Tetragonal Mg4SSeTe2 from first principles

This crystal was derived from Cd4SSeTe2 (P-4m2; itself made from Cd2SeTe by substitution) by replacing Cd by Mg.

PBEsol: plane-wave DFT (VASP), gave the structure
HSE06: hybrid DFT (VASP), at the PBEsol geometry
SevenNet-l3i5: machine-learned potential, relaxed for itself
r2SCAN: meta-GGA DFT (GPAW), at the PBEsol geometry

Computing times, on virtual CPUs of a shared Intel Xeon server
Method | k-points | One run
PBEsol (VASP) | 10×10×4 | not given
r2SCAN (GPAW) | 10×10×4 | 5.5 min on 8 CPUs
HSE06 (VASP) | 5×5×2 | not given
SevenNet-l3i5 | n/a | under 1 s on 1 CPU
One run is the wall time to compute the 8-atom cell from scratch, at fixed geometry with those k-points, plus any analysis of its bands, orbitals and charges, which differs between methods.

Spin-orbit coupling is left out of the properties listed below, though the crystal holds Te. The formation energy's elemental references include the S8 molecule.

The crystal is tetragonal (P-4m2). Its primitive cell in POSCAR format:
Mg4SSeTe2
1.0
4.3399 0 0
0 4.3399 0
0 0 12.1067
S Se Mg Te
1 1 4 2
Direct
0.5 0.5 0
0.5 0.5 0.5
0.5 0 0.3821
0 0.5 0.1025
0.5 0 0.8975
0 0.5 0.6179
0 0 0.2422
0 0 0.7578

Property | Method and value
Band gap (eV) | PBEsol gives 1.77, HSE06 gives 2.69, r2SCAN gives 2.42
Formation energy (eV/atom) | PBEsol gives −1.035, SevenNet-l3i5 gives −1.078
Volume per atom (Å³) | PBEsol gives 28.50, SevenNet-l3i5 gives 29.39
Bulk modulus (GPa) | PBEsol gives 43, SevenNet-l3i5 gives 38
Shear modulus (GPa) | PBEsol gives 14, SevenNet-l3i5 gives 15
Debye temperature from elasticity (K) | PBEsol gives 220, SevenNet-l3i5 gives 234
Highest TO phonon at Γ (cm⁻¹) | PBEsol gives 326, SevenNet-l3i5 gives 300

In PBEsol the gap is nearly direct; the valence edge is mainly Te p.

At 0 K, PBEsol finds no imaginary vibration at the zone centre.